Relaxed structures: MnS2

In MnS2, every S atom was replaced by Se or Te. Each began in the structure of MnS2, and the atoms and the lattice relaxed within its symmetry.

MnS2 (R-3m), spin-polarized, relaxed in rev-vdW-DF2 (VASP):
{"group": "R-3m", "cell": {"a": 3.301, "c": 33.042}, "sites": [["Mn", "6c", 0, 0, 0.081], ["S", "6c", 0, 0, 0.2119], ["S", "6c", 0, 0, 0.3745]]}

MnSe2 (R-3m), spin-polarized, relaxed in rev-vdW-DF2 (VASP):
{"group": "R-3m", "cell": {"a": 3.449, "c": 35.365}, "sites": [["Mn", "6c", 0, 0, 0.0817], ["Se", "6c", 0, 0, 0.2107], ["Se", "6c", 0, 0, 0.3745]]}

MnSe2 (R-3m), held on the lattice of MnS2, spin-polarized, relaxed in rev-vdW-DF2 (VASP):
{"group": "R-3m", "cell": {"a": 3.302, "c": 33.036}, "sites": [["Mn", "6c", 0, 0, 0.0817], ["Se", "6c", 0, 0, 0.207], ["Se", "6c", 0, 0, 0.3712]]}
